Relaxed structures: CsPbI2Br

Hydrostatic pressure was applied to CsPbI2Br. The atoms and the lattice relaxed at each pressure.

CsPbI2Br (P4/mmm), at 1 GPa, relaxed in PBEsol (Quantum ESPRESSO):
{"group": "P4/mmm", "cell": {"a": 6.176, "c": 5.749}, "sites": [["Br", "1b", 0, 0, 0.5], ["Cs", "1d", 0.5, 0.5, 0.5], ["I", "2f", 0, 0.5, 0], ["Pb", "1a", 0, 0, 0]]}

CsPbI2Br (P4/mmm), at 2 GPa, relaxed in PBEsol (Quantum ESPRESSO):
{"group": "P4/mmm", "cell": {"a": 6.093, "c": 5.678}, "sites": [["Br", "1b", 0, 0, 0.5], ["Cs", "1d", 0.5, 0.5, 0.5], ["I", "2f", 0, 0.5, 0], ["Pb", "1a", 0, 0, 0]]}

CsPbI2Br (P4/mmm), at 4 GPa, relaxed in PBEsol (Quantum ESPRESSO):
{"group": "P4/mmm", "cell": {"a": 5.963, "c": 5.565}, "sites": [["Br", "1b", 0, 0, 0.5], ["Cs", "1d", 0.5, 0.5, 0.5], ["I", "2f", 0, 0.5, 0], ["Pb", "1a", 0, 0, 0]]}
